Monoclinic Ba4Cu8Te3Se5 from first principles

This crystal was modelled from BaCu2Te2 (Pnma) by replacing 62.5% of the Te by Se in an ordered pattern.

How was it computed?
Quantum ESPRESSO relaxed the cell in PBEsol, with GBRV 1.5 ultrasoft PBEsol pseudopotentials, cutoffs of 45 Ry for the orbitals and 360 Ry for the density, and Gaussian smearing of 0.02 eV. That geometry also served for the hybrid HSE06 (VASP).

Computing times, on virtual CPUs of a shared Intel Xeon server
Method | k-points | One run
PBEsol (Quantum ESPRESSO) | 2×5×2 | 7.6 min on 8 CPUs
r2SCAN (VASP) | 2×5×2 | not given
M05 (VASP) | 1×3×1 | not given
HSE06 (VASP) | 1×3×1 | not given
One run is the wall time to compute the 20-atom cell from scratch, at fixed geometry with those k-points, plus any analysis of its bands, orbitals and charges, which differs between methods.

Spin-orbit coupling is left out of the properties listed below, though the crystal holds Te.

What does the calculation predict?
Property | PBEsol | HSE06
Band gap (eV) | 0.46 | 1.52
Formation energy (eV/atom) | −0.814 | n/a
Volume per atom (Å³) | 22.33 | n/a

In PBEsol the gap is direct; the valence edge is mainly Cu d, Se p and Te p. M05 typically makes a semiconductor's gap 0.8 eV too wide. The hybrid M05 in the program VASP disagrees on the band gap, giving 2.30 eV. The machine-learned potential MACE-MPA-0 disagrees on the volume per atom, giving 24.11 Å³.

What is known of its stability?
At 0 K, the machine-learned potential MACE-MPA-0 finds no imaginary vibration in a supercell of 80 atoms. Its PBEsol energy of mixing from BaCu2Te2 and BaCu2Se2 in the Pnma structure is +20 meV/atom.

Where are the atoms?
The crystal is monoclinic (Pm). Its primitive cell in extended XYZ format, in Å:
20
Lattice="9.6119 0 0.0292 0 4.2477 0 0.0334 0 10.9397" pbc="T T T"
Cu 5.461 1.062 4.305
Cu 4.397 3.186 6.805
Cu 9.22 3.186 9.61
Cu 0.583 1.062 1.307
Cu 5.521 1.062 10.385
Cu 3.994 3.186 0.378
Cu 8.859 3.186 5.074
Cu 0.673 1.062 5.937
Te 8.152 1.062 10.537
Te 3.318 1.062 5.903
Te 4.532 1.062 1.875
Se 1.509 3.186 0.423
Se 6.409 3.186 5.097
Se 9.368 1.062 3.669
Se 0.265 3.186 7.266
Se 5.059 3.186 9.103
Ba 7.141 1.062 7.377
Ba 2.345 3.186 3.498
Ba 7.33 3.186 2.072
Ba 2.316 1.062 9.068